Relaxed structures: Pd2SnGe

A uniaxial stress strained Pd2SnGe along [100]. Positive strain is tensile. Indices refer to the conventional cell of the ordered crystal (Pmn21). The atoms and the rest of the lattice relaxed, so that the only stress is the imposed one.

Pd2SnGe (Pmn21), relaxed in r2SCAN (VASP):
{"group": "Pmn2_1", "cell": {"a": 3.63, "b": 6.155, "c": 6.371}, "sites": [["Ge", "2a", 0, 0.9369, 0.4197], ["Pd", "2a", 0, 0.2334, 0.6904], ["Pd", "2a", 0, 0.7783, 0.8104], ["Sn", "2a", 0, 0.4443, 0.0795]]}

Pd2SnGe (Pmn21), relaxed in rVV10 (VASP):
{"group": "Pmn2_1", "cell": {"a": 3.695, "b": 6.298, "c": 6.491}, "sites": [["Ge", "2a", 0, 0.939, 0.4189], ["Pd", "2a", 0, 0.234, 0.6903], ["Pd", "2a", 0, 0.7784, 0.8107], ["Sn", "2a", 0, 0.4457, 0.0801]]}

Pd2SnGe (Pmn21), -1% uniaxial strain along [100], relaxed in r2SCAN (VASP):
{"group": "Pmn2_1", "cell": {"a": 3.593, "b": 6.189, "c": 6.388}, "sites": [["Ge", "2a", 0, 0.9367, 0.4214], ["Pd", "2a", 0, 0.2327, 0.6905], ["Pd", "2a", 0, 0.779, 0.8102], ["Sn", "2a", 0, 0.4451, 0.0779]]}

Pd2SnGe (Pmn21), -1% uniaxial strain along [100], relaxed in LDA (Quantum ESPRESSO):
{"group": "Pmn2_1", "cell": {"a": 3.54, "b": 6.118, "c": 6.25}, "sites": [["Ge", "2a", 0, 0.936, 0.4202], ["Pd", "2a", 0, 0.2345, 0.6885], ["Pd", "2a", 0, 0.7812, 0.8119], ["Sn", "2a", 0, 0.4453, 0.0794]]}

Pd2SnGe (Pmn21), -1% uniaxial strain along [100], relaxed in rVV10 (VASP):
{"group": "Pmn2_1", "cell": {"a": 3.658, "b": 6.331, "c": 6.513}, "sites": [["Ge", "2a", 0, 0.939, 0.4207], ["Pd", "2a", 0, 0.2333, 0.6905], ["Pd", "2a", 0, 0.7789, 0.8106], ["Sn", "2a", 0, 0.4463, 0.0782]]}

Pd2SnGe (Pmn21), -2% uniaxial strain along [100], relaxed in r2SCAN (VASP):
{"group": "Pmn2_1", "cell": {"a": 3.557, "b": 6.222, "c": 6.407}, "sites": [["Ge", "2a", 0, 0.9365, 0.4231], ["Pd", "2a", 0, 0.2319, 0.6907], ["Pd", "2a", 0, 0.7796, 0.8099], ["Sn", "2a", 0, 0.446, 0.0763]]}

Pd2SnGe (Pmn21), -2% uniaxial strain along [100], relaxed in LDA (Quantum ESPRESSO):
{"group": "Pmn2_1", "cell": {"a": 3.504, "b": 6.148, "c": 6.272}, "sites": [["Ge", "2a", 0, 0.9361, 0.422], ["Pd", "2a", 0, 0.2338, 0.6887], ["Pd", "2a", 0, 0.7816, 0.8115], ["Sn", "2a", 0, 0.446, 0.0777]]}

Pd2SnGe (Pmn21), -2% uniaxial strain along [100], relaxed in rVV10 (VASP):
{"group": "Pmn2_1", "cell": {"a": 3.621, "b": 6.363, "c": 6.534}, "sites": [["Ge", "2a", 0, 0.9387, 0.4225], ["Pd", "2a", 0, 0.2327, 0.6906], ["Pd", "2a", 0, 0.7795, 0.8104], ["Sn", "2a", 0, 0.447, 0.0765]]}

Pd2SnGe (Pmn21), -3% uniaxial strain along [100], relaxed in r2SCAN (VASP):
{"group": "Pmn2_1", "cell": {"a": 3.52, "b": 6.252, "c": 6.432}, "sites": [["Ge", "2a", 0, 0.9368, 0.4248], ["Pd", "2a", 0, 0.2312, 0.6911], ["Pd", "2a", 0, 0.7799, 0.8095], ["Sn", "2a", 0, 0.4467, 0.0745]]}

Pd2SnGe (Pmn21), -3% uniaxial strain along [100], relaxed in LDA (Quantum ESPRESSO):
{"group": "Pmn2_1", "cell": {"a": 3.469, "b": 6.177, "c": 6.296}, "sites": [["Ge", "2a", 0, 0.9361, 0.4239], ["Pd", "2a", 0, 0.2332, 0.689], ["Pd", "2a", 0, 0.7818, 0.8113], ["Sn", "2a", 0, 0.4466, 0.0759]]}

Pd2SnGe (Pmn21), -3% uniaxial strain along [100], relaxed in rVV10 (VASP):
{"group": "Pmn2_1", "cell": {"a": 3.584, "b": 6.395, "c": 6.558}, "sites": [["Ge", "2a", 0, 0.9386, 0.4243], ["Pd", "2a", 0, 0.2322, 0.6907], ["Pd", "2a", 0, 0.78, 0.8102], ["Sn", "2a", 0, 0.4475, 0.0748]]}

Pd2SnGe (Pmn21), -3% uniaxial strain along [100], other dimensions held, relaxed in r2SCAN (VASP):
{"group": "Pmn2_1", "cell": {"a": 3.52, "b": 6.156, "c": 6.371}, "sites": [["Ge", "2a", 0, 0.9347, 0.4237], ["Pd", "2a", 0, 0.2335, 0.6894], ["Pd", "2a", 0, 0.7801, 0.8112], ["Sn", "2a", 0, 0.4442, 0.0756]]}

Pd2SnGe (Pmn21), -3% uniaxial strain along [100], other dimensions held, relaxed in LDA (Quantum ESPRESSO):
{"group": "Pmn2_1", "cell": {"a": 3.469, "b": 6.085, "c": 6.231}, "sites": [["Ge", "2a", 0, 0.934, 0.4228], ["Pd", "2a", 0, 0.2353, 0.6876], ["Pd", "2a", 0, 0.7821, 0.8126], ["Sn", "2a", 0, 0.4443, 0.0771]]}

Pd2SnGe (Pmn21), -3% uniaxial strain along [100], other dimensions held, relaxed in rVV10 (VASP):
{"group": "Pmn2_1", "cell": {"a": 3.584, "b": 6.298, "c": 6.492}, "sites": [["Ge", "2a", 0, 0.9365, 0.4233], ["Pd", "2a", 0, 0.2343, 0.6892], ["Pd", "2a", 0, 0.7802, 0.8116], ["Sn", "2a", 0, 0.4452, 0.0759]]}
